Monoclinic MoTiCr2N4 from first principles

MoTiCr2N4 was built from HfTiV2N4 (P2/m; itself made from TiN by substitution) by replacing V by Cr, then replacing Hf by Mo.

Method
PBEsol: plane-wave DFT (VASP), gave the structure
MACE-MPA-0: machine-learned potential, relaxed for itself

Computing times, on virtual CPUs of a shared server
Method | k-points | One run
PBEsol (VASP) | 8×11×7 | 3.2 min on 8 CPUs
r2SCAN (VASP) | 8×11×7 | 6.5 min on 8 CPUs
MACE-MPA-0 | n/a | under 1 s on 1 CPU
One run is the wall time to compute the 8-atom cell from scratch, at fixed geometry with those k-points, plus any analysis of its bands, orbitals and charges, which differs between methods.

A machine-learned potential finds that this structure, once disturbed, distorts and gains at least 40 meV per atom. Bulk MoTiCr2N4 was computed with parallel spins. At its relaxed geometry under PBEsol, one antiparallel start ends about 105 meV per magnetic atom higher, and no other order was tried.

Properties
Property | Method and value
Formation energy (eV/atom) | PBEsol gives −0.847, MACE-MPA-0 gives −0.686
Spin moment per atom (μB) | PBEsol gives 0.50
Volume per atom (Å³) | PBEsol gives 9.01, MACE-MPA-0 gives 9.06
Bulk modulus (GPa) | MACE-MPA-0 gives 228

It has no band gap in PBEsol, and the states at the Fermi level are mainly Cr d and Mo d.

Stability
At 0 K, MACE-MPA-0 finds it unstable, with imaginary vibration at the zone centre (down to 127i cm⁻¹).

Structure
The crystal is monoclinic (P2/m). Its primitive cell in JSON:
{"lattice_angstrom": [[4.9852, 0.0, -0.0306], [0.0, 2.9634, 0.0], [-1.7362, 0.0, 4.889]], "species": ["N", "N", "N", "N", "Ti", "Cr", "Cr", "Mo"], "fractional": [[0.7626, 0.0, 0.2498], [0.2374, 0.0, 0.7502], [0.2325, 0.5, 0.2396], [0.7675, 0.5, 0.7604], [0.5, 0.5, 0.0], [0.0, 0.0, 0.0], [0.0, 0.5, 0.5], [0.5, 0.0, 0.5]]}